Magnetic moments of Ba4Cr3O10 (I4/mmm)

The starting structure is that of Sr4Ti3O10 (I4/mmm), with Ti replaced by Cr, and Sr replaced by Ba.

VASP relaxed the atoms and the lattice in PBE+U, with PBE PAW potentials (O, Cr_pv, Ba_sv_GW), a 520 eV cutoff, Gaussian smearing of 0.05 eV, U = 3.7 eV on Cr d and 6×6×6 k-points along the computed cell's own vectors. r2SCAN was run once at that geometry, with no U, from the same starting spins. Its potential for Cr has the 3p shell in the core. The spins are collinear and spin–orbit coupling is left out, so no moment has an orbital part. An atom's moment is the part within a sphere round it, so the atoms' moments needn't add up to the cell's. In a test, such moments on V to Ni lay typically 0.2 to 0.4 μB from measured ordered moments. In a test, a search of spin orders like the one below ended with antiparallel spins for three in four known antiferromagnets, and with parallel ones for seven in eight ferromagnets.

Computing times, on virtual CPUs of a shared Intel Xeon server
Method | k-points | Work | Runs | Total CPU time
PBE+U (VASP) | 6×6×6 | 1 cell of 17 atoms, relaxed | 19 | 14 h
r2SCAN (VASP) | 6×6×6 | 1 cell of 17 atoms, fixed geometry | 1 | 2 h
A total includes any relaxation, mostly from another method's geometry, and further runs for band edges, spin states, other properties or references, whose cells and meshes can differ.

In a metal, r2SCAN tends to overstate moments. The PBE+U formation energy is against the pure elements, each relaxed by the same method but with no U on Cr. It includes the fitted corrections of Wang et al. (2021) that the Materials Project uses: −0.687 eV for each O and −1.999 eV for each Cr. In a test on known compounds, such values lay typically 0.05 eV per atom from measured enthalpies, and over 0.18 in one case of ten. It doesn't show whether the crystal is stable against other compounds.

The crystal is tetragonal (I4/mmm). Its 17-atom cell in extended XYZ format, in Å:
17
Lattice="0 -3.9939 0 -3.9939 0 0 1.9969 -1.9969 -14.6834" pbc="T T T"
O -1.997 -3.994 -10.722
O 0 -3.994 -6.025
O -1.997 -1.997 -8.658
O -1.997 0 0
O 0 -1.997 0
O -1.997 -1.997 -12.88
O 0 -3.994 -1.804
O 0 -1.997 -10.722
O -1.997 -3.994 -3.961
O 0 -1.997 -3.961
Cr 0 0 0
Cr 0 -3.994 -4.086
Cr -1.997 -1.997 -10.597
Ba 0 -3.994 -12.689
Ba -1.997 -1.997 -1.994
Ba -1.997 -1.997 -5.909
Ba 0 -3.994 -8.774

Spin moments in μB, in the same order of atoms:
PBE+U: −0.08 −0.03 −0.03 0.00 0.00 −0.15 −0.15 −0.08 −0.08 −0.08 1.43 2.60 2.60 −0.01 −0.01 0.00 0.00
r2SCAN: −0.04 0.00 0.00 0.03 0.03 −0.13 −0.13 −0.04 −0.04 −0.04 1.36 2.42 2.42 −0.01 −0.01 0.00 0.00

Net spin moment of the 17-atom cell: PBE+U gives 6.00 μB, r2SCAN gives 6.00 μB
Formation energy: PBE+U gives −2.589 eV/atom
Volume: PBE+U gives 13.78 Å³ per atom

In PBE+U the state given has parallel spins, and no gap or one of under 0.1 eV. Its spins started with sizes of 4 μB on Cr. The crystal was first relaxed from a start with parallel spins, and two other patterns of signs were then tried at that geometry. The first state is the one given. The nearest other had antiparallel spins that don't cancel, with a net moment of 1.04 μB for this cell, and lay 6 meV per atom of Cr above it. So small a difference leaves the true order open. The relaxation kept the symmetry of the atoms and their starting spins. Any distortions of under 0.02 Å were then averaged out.